Cu2InGaO4 (P2/m)

Cu2InGaO4 was built from Cu2InAlO4 (P2/m; itself made from CuInO2 by substitution) by replacing Al by Ga.

VASP relaxed the cell in PBEsol, with PBE PAW potentials (O, Cu, Ga_d, In_d), a 520 eV cutoff, Gaussian smearing of 0.02 eV. That geometry also served for G0W0@PBEsol (VASP). A copy was also relaxed with the machine-learned potential MACE-MPA-0.

Computing times, on virtual CPUs of a shared server
Method | k-points | One run
PBEsol (VASP) | 5×8×4 | 2.6 min on 1 CPU
r2SCAN+rVV10 (VASP) | 5×8×4 | 7.5 min on 2 CPUs
HSE06 (VASP) | 3×5×3 | 6.4 min on 8 CPUs
G0W0@PBEsol (VASP) | 2×4×2 | 10 min on 16 CPUs
MACE-MPA-0 | n/a | under 1 s on 1 CPU
One run is the wall time to compute the 8-atom cell from scratch, at fixed geometry with those k-points, plus any analysis of its bands, orbitals and charges, which differs between methods.

The G0W0@PBEsol gap is rough, as its k-mesh is coarse.

{"space_group": "P2/m (No. 10)", "abc_angstrom": [5.467, 3.136, 6.024], "angles": [90, 107.99, 90], "sites": [["O", "2m", 0.0869, 0, 0.3202], ["O", "2n", 0.6296, 0.5, 0.3186], ["Ga", "1f", 0, 0.5, 0.5], ["Cu", "1a", 0, 0, 0], ["Cu", "1e", 0.5, 0.5, 0], ["In", "1g", 0.5, 0, 0.5]]}

In has 6 O at 2.15 to 2.18 Å; Ga has 6 O at 1.98 to 2.04 Å.

Property | Method and value
Band gap (eV) | PBEsol gives 0.55, G0W0@PBEsol gives 1.68
Formation energy (eV/atom) | PBEsol gives −1.269, MACE-MPA-0 gives −1.347
Volume per atom (Å³) | PBEsol gives 12.28, MACE-MPA-0 gives 12.90
Bulk modulus (GPa) | MACE-MPA-0 gives 129
Harmonic-mean electron mass (m_e) | PBEsol gives 0.474
Highest TO phonon at Γ (cm⁻¹) | PBEsol gives 679, MACE-MPA-0 gives 626

In PBEsol the gap is indirect; the valence edge is mainly Cu d.

At 0 K, PBEsol finds no imaginary vibration at the zone centre.